Relaxed structures: MgIn2Se4

Films of MgIn2Se4 with (101) faces were cut to different thicknesses. Each has the bulk's composition, and bare surfaces. Indices refer to the conventional cell of the ordered crystal (I-42m). The in-plane lattice was held at the bulk's, and all atoms relaxed.

The (101) surface of MgIn2Se4 (I-42m), 5.2 Å film, relaxed in HSE06:
7
Lattice="7.2513 0.0302 0 -2.3583 5.3215 0 0 0 16.9876" pbc="T T F"
Se 3.079 2.692 6.659
Se 6.592 0.898 7.73
In 5.115 2.874 8.413
Mg 2.442 4.444 8.494
In 1.809 1.408 8.574
Se -0.078 4.309 9.257
Se 3.312 2.795 10.328

The (101) surface of MgIn2Se4 (I-42m), 5.2 Å film, relaxed in PBEsol:
7
Lattice="7.1175 0 0 -2.3368 5.2729 0 0 0 16.9876" pbc="T T F"
Se 2.992 2.64 6.646
Se 6.476 0.855 7.629
In 5.019 2.827 8.387
Mg 2.371 4.401 8.494
In 1.759 1.383 8.6
Se -0.095 4.251 9.359
Se 3.26 2.759 10.342

The (101) surface of MgIn2Se4 (I-42m), 5.2 Å film, relaxed in r2SCAN:
7
Lattice="7.2292 0.0229 0 -2.3565 5.3174 0 0 0 16.9876" pbc="T T F"
Se 3.05 2.679 6.65
Se 6.569 0.884 7.711
In 5.099 2.87 8.399
Mg 2.429 4.437 8.494
In 1.797 1.407 8.589
Se -0.075 4.301 9.276
Se 3.315 2.796 10.338

The (101) surface of MgIn2Se4 (I-42m), 10.3 Å film, relaxed in HSE06:
14
Lattice="7.2513 0.0302 0 -2.3583 5.3215 0 0 0 22.1579" pbc="T T F"
Se 2.747 2.623 6.371
In 1.42 0.989 7.623
Se 6.106 1.201 7.621
Mg 2.634 4.257 8.275
Se 0.252 4.777 9.277
In 6.072 2.687 9.77
Se 3.634 3.149 10.437
Se 0.215 1.633 11.72
In 3.813 4.869 12.388
Se 1.281 5.233 12.881
Mg 0.066 3.12 13.883
In 3.303 1.823 14.534
Se 4.891 3.845 14.537
Se 1.2 1.938 15.787

The (101) surface of MgIn2Se4 (I-42m), 10.3 Å film, relaxed in PBEsol:
14
Lattice="7.1175 0 0 -2.3368 5.2729 0 0 0 22.1579" pbc="T T F"
Se 2.846 2.562 6.44
Se 5.969 1.232 7.567
In 1.413 0.993 7.675
Mg 2.602 4.231 8.307
Se 0.262 4.771 9.371
In -1.162 2.631 9.775
Se 3.516 3.042 10.465
Se 0.272 1.605 11.693
In 3.719 4.794 12.383
Se 1.177 5.177 12.787
Mg 0.005 3.08 13.851
In 3.203 1.786 14.482
Se 4.746 3.844 14.591
Se 1.078 1.779 15.718

The (101) surface of MgIn2Se4 (I-42m), 10.3 Å film, relaxed in r2SCAN:
14
Lattice="7.2292 0.0229 0 -2.3565 5.3174 0 0 0 22.1579" pbc="T T F"
Se 2.748 2.628 6.374
In 1.423 0.988 7.625
Se 6.082 1.196 7.61
Mg 2.625 4.254 8.284
Se 0.254 4.781 9.294
In -1.175 2.651 9.77
Se 3.611 3.125 10.44
Se 0.231 1.627 11.718
In 3.797 4.854 12.388
Se 1.258 5.226 12.864
Mg 0.057 3.116 13.874
In 3.284 1.813 14.532
Se 4.873 3.842 14.548
Se 1.179 1.932 15.784

The (101) surface of MgIn2Se4 (I-42m), 15.5 Å film, relaxed in HSE06:
21
Lattice="7.2513 0.0302 0 -2.3583 5.3215 0 0 0 27.3281" pbc="T T F"
Se 2.746 2.607 6.342
In 1.413 0.994 7.617
Se 6.1 1.212 7.588
Mg 2.625 4.267 8.223
Se 0.25 4.768 9.258
In 6.054 2.686 9.747
Se 3.607 3.148 10.381
Se 0.218 1.583 11.66
In 3.743 4.833 12.356
Se 3.623 0.103 12.893
Mg 0.126 3.229 13.664
Se 4.987 3.891 14.436
In 3.76 1.658 14.972
Se 1.285 2.056 15.668
Se 5.1 0.626 16.947
In 1.44 3.824 17.581
Se -1.097 4.171 18.07
Mg 4.931 2.106 19.105
In 0.918 0.775 19.711
Se 2.501 2.801 19.74
Se 6.079 0.901 20.986

The (101) surface of MgIn2Se4 (I-42m), 15.5 Å film, relaxed in PBEsol:
21
Lattice="7.1175 0 0 -2.3368 5.2729 0 0 0 27.3281" pbc="T T F"
Se 2.896 2.559 6.435
Se 6.019 1.271 7.571
In 1.461 1.023 7.713
Mg 2.644 4.263 8.269
Se 0.317 4.775 9.386
In -1.135 2.651 9.792
Se 3.525 3.063 10.422
Se 0.313 1.557 11.664
In 3.666 4.772 12.373
Se 3.519 0.133 12.83
Mg 0.108 3.2 13.664
Se 4.869 3.886 14.498
In 3.671 1.62 14.955
Se 1.188 1.945 15.664
Se 5.032 0.576 16.906
In 1.349 3.752 17.536
Se -1.199 4.102 17.942
Mg 4.734 2.036 19.059
In 0.812 0.735 19.615
Se 2.347 2.798 19.757
Se 5.828 0.703 20.893

The (101) surface of MgIn2Se4 (I-42m), 15.5 Å film, relaxed in r2SCAN:
21
Lattice="7.2292 0.0229 0 -2.3565 5.3174 0 0 0 27.3281" pbc="T T F"
Se 2.757 2.614 6.349
In 1.425 0.999 7.628
Se 6.085 1.215 7.582
Mg 2.624 4.27 8.233
Se 0.263 4.776 9.281
In 6.045 2.678 9.753
Se 3.59 3.13 10.384
Se 0.239 1.579 11.662
In 3.73 4.822 12.358
Se 3.603 0.102 12.881
Mg 0.124 3.223 13.664
Se 4.971 3.889 14.447
In 3.746 1.648 14.97
Se 1.264 2.033 15.666
Se 5.094 0.615 16.944
In 1.423 3.811 17.575
Se -1.12 4.163 18.047
Mg 4.898 2.096 19.095
In 0.897 0.765 19.7
Se 2.48 2.798 19.746
Se 6.035 0.886 20.979

The (101) surface of MgIn2Se4 (I-42m), 20.7 Å film, relaxed in HSE06:
28
Lattice="7.2513 0.0302 0 -2.3583 5.3215 0 0 0 32.4984" pbc="T T F"
Se 2.708 2.596 6.313
In 1.376 0.979 7.586
Se 6.063 1.197 7.556
Mg 2.589 4.252 8.197
Se 0.214 4.755 9.228
In 6.019 2.671 9.715
Se 3.575 3.138 10.357
Se 0.194 1.57 11.619
In 3.719 4.826 12.331
Se 3.601 0.103 12.86
Mg 0.108 3.224 13.615
Se 4.972 3.876 14.404
In 3.737 1.648 14.949
Se 1.253 2.048 15.618
Se 5.111 0.575 16.881
In 1.38 3.787 17.55
Se -1.099 4.368 18.094
Mg 5.009 2.213 18.884
Se 2.616 2.851 19.639
In 1.396 0.614 20.168
Se 6.177 1.038 20.879
Se 0.386 4.908 22.141
In -0.91 2.783 22.784
Se 3.804 3.163 23.271
Mg 2.581 1.065 24.301
Se 0.153 1.761 24.942
In 3.462 5.087 24.912
Se 1.37 5.186 26.185

The (101) surface of MgIn2Se4 (I-42m), 20.7 Å film, relaxed in PBEsol:
28
Lattice="7.1175 0 0 -2.3368 5.2729 0 0 0 32.4984" pbc="T T F"
Se 2.921 2.564 6.446
Se 6.035 1.278 7.568
In 1.477 1.03 7.718
Mg 2.662 4.272 8.276
Se 0.335 4.78 9.388
In -1.12 2.657 9.79
Se 3.544 3.078 10.433
Se 0.341 1.563 11.651
In 3.692 4.789 12.385
Se 3.547 0.159 12.829
Mg 0.137 3.218 13.636
Se 4.906 3.886 14.501
In 3.688 1.631 14.968
Se 1.191 1.956 15.632
Se 5.083 0.527 16.866
In 1.309 3.731 17.53
Se -1.18 4.343 17.998
Mg 4.855 2.155 18.863
Se 2.495 2.847 19.669
In 1.304 0.576 20.113
Se 5.945 0.892 20.848
Se 0.334 4.809 22.066
In -1.002 2.71 22.709
Se 3.566 3.058 23.11
Mg 2.379 0.992 24.223
In 3.239 4.965 24.78
Se -0.006 1.755 24.931
Se 1.133 4.927 26.052

The (101) surface of MgIn2Se4 (I-42m), 20.7 Å film, relaxed in r2SCAN:
28
Lattice="7.2292 0.0229 0 -2.3565 5.3174 0 0 0 32.4984" pbc="T T F"
Se 2.709 2.602 6.322
In 1.381 0.981 7.597
Se 6.04 1.196 7.553
Mg 2.582 4.251 8.211
Se 0.22 4.761 9.253
In 6.004 2.661 9.723
Se 3.554 3.12 10.365
Se 0.215 1.567 11.623
In 3.708 4.815 12.337
Se 3.583 0.104 12.854
Mg 0.108 3.219 13.616
Se 4.961 3.876 14.419
In 3.727 1.641 14.953
Se 1.236 2.03 15.618
Se 5.113 0.567 16.88
In 1.371 3.778 17.546
Se -1.113 4.364 18.079
Mg 4.99 2.201 18.882
Se 2.606 2.852 19.645
In 1.389 0.607 20.162
Se 6.142 1.013 20.876
Se 0.392 4.9 22.134
In -0.913 2.776 22.776
Se 3.772 3.155 23.246
Mg 2.563 1.062 24.287
Se 0.147 1.766 24.945
In 3.436 5.073 24.901
Se 1.344 5.178 26.177
